Relaxed structures: Rb2PbCd2Se4

Hydrostatic pressure was applied to Rb2PbCd2Se4. The atoms and the lattice relaxed at each pressure.

Rb2PbCd2Se4 (C2/m), relaxed in r2SCAN (VASP):
{"group": "C2/m", "cell": {"a": 16.63, "b": 4.405, "c": 8.24, "beta": 109.39}, "sites": [["Cd", "4i", 0.1696, 0.5, 0.9803], ["Pb", "2a", 0, 0, 0], ["Rb", "4i", 0.1245, 0, 0.542], ["Se", "4i", 0.019, 0.5, 0.7515], ["Se", "4i", 0.2075, 0, 0.184]]}

Rb2PbCd2Se4 (C2/m), relaxed in LDA (GPAW):
{"group": "C2/m", "cell": {"a": 16.104, "b": 4.288, "c": 7.969, "beta": 109.43}, "sites": [["Cd", "4i", 0.1697, 0.5, 0.9804], ["Pb", "2a", 0, 0, 0], ["Rb", "4i", 0.1256, 0, 0.5449], ["Se", "4i", 0.0178, 0.5, 0.7445], ["Se", "4i", 0.2073, 0, 0.1888]]}

Rb2PbCd2Se4 (C2/m), at 2 GPa, relaxed in r2SCAN (VASP):
{"group": "C2/m", "cell": {"a": 16.249, "b": 4.332, "c": 8.022, "beta": 109.42}, "sites": [["Cd", "4i", 0.1694, 0.5, 0.982], ["Pb", "2a", 0, 0, 0], ["Rb", "4i", 0.126, 0, 0.5438], ["Se", "4i", 0.0172, 0.5, 0.7452], ["Se", "4i", 0.2085, 0, 0.1926]]}

Rb2PbCd2Se4 (C2/m), at 2 GPa, relaxed in PBEsol (VASP):
{"group": "C2/m", "cell": {"a": 16.007, "b": 4.286, "c": 7.911, "beta": 109.25}, "sites": [["Cd", "4i", 0.1692, 0.5, 0.9813], ["Pb", "2a", 0, 0, 0], ["Rb", "4i", 0.1267, 0, 0.5467], ["Se", "4i", 0.016, 0.5, 0.7412], ["Se", "4i", 0.2077, 0, 0.1946]]}

Rb2PbCd2Se4 (C2/m), at 2 GPa, relaxed in LDA (GPAW):
{"group": "C2/m", "cell": {"a": 15.788, "b": 4.226, "c": 7.786, "beta": 109.47}, "sites": [["Cd", "4i", 0.1696, 0.5, 0.982], ["Pb", "2a", 0, 0, 0], ["Rb", "4i", 0.1269, 0, 0.5468], ["Se", "4i", 0.0162, 0.5, 0.739], ["Se", "4i", 0.2083, 0, 0.1967]]}

Rb2PbCd2Se4 (C2/m), at 4 GPa, relaxed in r2SCAN (VASP):
{"group": "C2/m", "cell": {"a": 15.956, "b": 4.277, "c": 7.865, "beta": 109.43}, "sites": [["Cd", "4i", 0.1693, 0.5, 0.9834], ["Pb", "2a", 0, 0, 0], ["Rb", "4i", 0.1267, 0, 0.5459], ["Se", "4i", 0.0157, 0.5, 0.7409], ["Se", "4i", 0.2093, 0, 0.1988]]}

Rb2PbCd2Se4 (C2/m), at 4 GPa, relaxed in PBEsol (VASP):
{"group": "C2/m", "cell": {"a": 15.727, "b": 4.232, "c": 7.757, "beta": 109.27}, "sites": [["Cd", "4i", 0.1692, 0.5, 0.9826], ["Pb", "2a", 0, 0, 0], ["Rb", "4i", 0.1275, 0, 0.549], ["Se", "4i", 0.0145, 0.5, 0.7367], ["Se", "4i", 0.2085, 0, 0.201]]}

Rb2PbCd2Se4 (C2/m), at 4 GPa, relaxed in LDA (GPAW):
{"group": "C2/m", "cell": {"a": 15.537, "b": 4.178, "c": 7.652, "beta": 109.47}, "sites": [["Cd", "4i", 0.1697, 0.5, 0.9834], ["Pb", "2a", 0, 0, 0], ["Rb", "4i", 0.1276, 0, 0.5488], ["Se", "4i", 0.015, 0.5, 0.7353], ["Se", "4i", 0.209, 0, 0.2025]]}

Rb2PbCd2Se4 (C2/m), at 6 GPa, relaxed in r2SCAN (VASP):
{"group": "C2/m", "cell": {"a": 15.713, "b": 4.234, "c": 7.741, "beta": 109.42}, "sites": [["Cd", "4i", 0.1693, 0.5, 0.9846], ["Pb", "2a", 0, 0, 0], ["Rb", "4i", 0.127, 0, 0.548], ["Se", "4i", 0.0144, 0.5, 0.7377], ["Se", "4i", 0.2098, 0, 0.2037]]}

Rb2PbCd2Se4 (C2/m), at 6 GPa, relaxed in PBEsol (VASP):
{"group": "C2/m", "cell": {"a": 15.491, "b": 4.19, "c": 7.636, "beta": 109.27}, "sites": [["Cd", "4i", 0.1691, 0.5, 0.9838], ["Pb", "2a", 0, 0, 0], ["Rb", "4i", 0.1278, 0, 0.5511], ["Se", "4i", 0.0132, 0.5, 0.7334], ["Se", "4i", 0.2091, 0, 0.2061]]}

Rb2PbCd2Se4 (C2/m), at 6 GPa, relaxed in LDA (GPAW):
{"group": "C2/m", "cell": {"a": 15.324, "b": 4.14, "c": 7.544, "beta": 109.46}, "sites": [["Cd", "4i", 0.1697, 0.5, 0.9846], ["Pb", "2a", 0, 0, 0], ["Rb", "4i", 0.1278, 0, 0.5507], ["Se", "4i", 0.0138, 0.5, 0.7325], ["Se", "4i", 0.2095, 0, 0.2072]]}
